Relaxed structures: HfNbAu

One point defect at a time was put into HfNbAu: Nb vacancy; Hf-on-Nb antisite; Hf-on-Au antisite. The perfect cell has 24 atoms. Its lattice was held, and the atoms relaxed.

A neutral Nb vacancy in HfNbAu (P4/nmm), 24-atom cell, relaxed in r2SCAN (VASP):
{"group": "I4mm", "cell": {"a": 6.904, "c": 18.919}, "sites": [["Au", "2a", 0, 0, 0.456], ["Au", "2a", 0, 0, 0.9541], ["Au", "4b", 0, 0.5, 0.4571], ["Au", "8c", 0.2484, 0.2484, 0.0427], ["Hf", "2a", 0, 0, 0.12], ["Hf", "2a", 0, 0, 0.6182], ["Hf", "4b", 0, 0.5, 0.121], ["Hf", "8c", 0.245, 0.245, 0.3793], ["Nb", "2a", 0, 0, 0.7868], ["Nb", "4b", 0, 0.5, 0.2893], ["Nb", "8c", 0.2441, 0.2441, 0.7136]]}

A neutral Nb vacancy in HfNbAu (P4/nmm), 24-atom cell, relaxed in PBEsol (VASP):
{"group": "I4mm", "cell": {"a": 6.831, "c": 18.818}, "sites": [["Au", "2a", 0, 0, 0.457], ["Au", "2a", 0, 0, 0.9552], ["Au", "4b", 0, 0.5, 0.4577], ["Au", "8c", 0.2483, 0.2483, 0.042], ["Hf", "2a", 0, 0, 0.1205], ["Hf", "2a", 0, 0, 0.6184], ["Hf", "4b", 0, 0.5, 0.121], ["Hf", "8c", 0.2456, 0.2456, 0.3789], ["Nb", "2a", 0, 0, 0.7883], ["Nb", "4b", 0, 0.5, 0.2893], ["Nb", "8c", 0.2439, 0.2439, 0.7132]]}

A neutral Hf-on-Nb antisite in HfNbAu (P4/nmm), 24-atom cell, relaxed in r2SCAN (VASP):
{"group": "I4mm", "cell": {"a": 6.904, "c": 18.919}, "sites": [["Au", "2a", 0, 0, 0.4552], ["Au", "2a", 0, 0, 0.959], ["Au", "4b", 0, 0.5, 0.4575], ["Au", "8c", 0.2497, 0.2497, 0.0429], ["Hf", "2a", 0, 0, 0.1204], ["Hf", "2a", 0, 0, 0.2848], ["Hf", "2a", 0, 0, 0.6176], ["Hf", "4b", 0, 0.5, 0.1199], ["Hf", "8c", 0.247, 0.247, 0.8812], ["Nb", "2a", 0, 0, 0.7887], ["Nb", "4b", 0, 0.5, 0.2884], ["Nb", "8c", 0.2437, 0.2437, 0.7115]]}

A neutral Hf-on-Nb antisite in HfNbAu (P4/nmm), 24-atom cell, relaxed in PBEsol (VASP):
{"group": "I4mm", "cell": {"a": 6.831, "c": 18.818}, "sites": [["Au", "2a", 0, 0, 0.4564], ["Au", "2a", 0, 0, 0.9596], ["Au", "4b", 0, 0.5, 0.4582], ["Au", "8c", 0.2498, 0.2498, 0.0422], ["Hf", "2a", 0, 0, 0.1206], ["Hf", "2a", 0, 0, 0.2858], ["Hf", "2a", 0, 0, 0.6182], ["Hf", "4b", 0, 0.5, 0.12], ["Hf", "8c", 0.2473, 0.2473, 0.881], ["Nb", "2a", 0, 0, 0.7887], ["Nb", "4b", 0, 0.5, 0.2884], ["Nb", "8c", 0.2445, 0.2445, 0.7112]]}

A neutral Hf-on-Au antisite in HfNbAu (P4/nmm), 24-atom cell, relaxed in r2SCAN (VASP):
{"group": "I4mm", "cell": {"a": 6.904, "c": 18.919}, "sites": [["Au", "2a", 0, 0, 0.958], ["Au", "4b", 0, 0.5, 0.4552], ["Au", "8c", 0.2483, 0.2483, 0.0423], ["Hf", "2a", 0, 0, 0.1237], ["Hf", "2a", 0, 0, 0.4635], ["Hf", "2a", 0, 0, 0.6242], ["Hf", "4b", 0, 0.5, 0.1184], ["Hf", "8c", 0.2448, 0.2448, 0.8777], ["Nb", "2a", 0, 0, 0.2991], ["Nb", "2a", 0, 0, 0.7859], ["Nb", "4b", 0, 0.5, 0.2857], ["Nb", "8c", 0.2496, 0.2496, 0.2118]]}

A neutral Hf-on-Au antisite in HfNbAu (P4/nmm), 24-atom cell, relaxed in PBEsol (VASP):
{"group": "I4mm", "cell": {"a": 6.831, "c": 18.818}, "sites": [["Au", "2a", 0, 0, 0.9583], ["Au", "4b", 0, 0.5, 0.4559], ["Au", "8c", 0.247, 0.247, 0.0419], ["Hf", "2a", 0, 0, 0.1244], ["Hf", "2a", 0, 0, 0.4637], ["Hf", "2a", 0, 0, 0.6243], ["Hf", "4b", 0, 0.5, 0.1187], ["Hf", "8c", 0.2451, 0.2451, 0.8775], ["Nb", "2a", 0, 0, 0.2972], ["Nb", "2a", 0, 0, 0.7869], ["Nb", "4b", 0, 0.5, 0.2861], ["Nb", "8c", 0.2493, 0.2493, 0.2115]]}
